Trigonal BiInS3 from first principles

The starting structure is that of In2O3 (R-3c), with half of the In replaced by Bi and O replaced by S in one ordered arrangement.

Method
The geometry is from PBEsol (our DFT code, 420 eV cutoff) under symmetry constraints. Single-point runs followed with the hybrid PBE0@PBE (GPAW). Values from the machine-learned potential PET-OMAD-S follow a separate relaxation.

Computing times, on virtual CPUs of a shared Intel Xeon (Granite Rapids) server
Method | k-points | One run
PBEsol (our DFT code) | 5×5×5 | 98 s on 1 CPU
r2SCAN (our DFT code) | 5×5×5 | 59 s on 1 CPU
PBE0@PBE (GPAW) | 3×3×3 | not given
PET-OMAD-S | n/a | under 1 s on 1 CPU
One run is the wall time to compute the 10-atom cell from scratch, at fixed geometry with those k-points, plus any analysis of its bands, orbitals and charges, which differs between methods.

The PBE0@PBE k-mesh misses a band edge, which was reached by a step of 0.21 eV along the PBEsol bands. Spin-orbit coupling is left out of the properties listed below, though the crystal holds Bi. The formation energy's elemental references include the S8 molecule.

Structure
The crystal is trigonal (R3c). Its primitive cell in extended XYZ format, in Å:
10
Lattice="3.4454 1.9892 5.9478 -3.4454 1.9892 5.9478 0 -3.9784 5.9478" pbc="T T T"
S -2.265 -0.371 7.443
S 0.812 2.147 7.443
S 1.453 -1.776 7.443
S 2.634 0.158 10.417
S -1.453 2.202 10.417
S -1.18 -2.36 10.417
In 0 0 15.227
In 0 0 6.305
Bi 0 0 11.514
Bi 0 0 2.592

Properties
Property | PBEsol | PBE0@PBE | PET-OMAD-S
Band gap (eV) | 1.32 | 2.41 | n/a
Formation energy (eV/atom) | −0.468 | n/a | −0.461
Volume per atom (Å³) | 24.46 | n/a | 24.41
Bulk modulus (GPa) | 60 | n/a | 60

In PBEsol the gap is indirect; the valence edge is mainly S p; the conduction edge is mainly S p and In s.

Stability
At 0 K, PBEsol finds no imaginary vibration at the zone centre.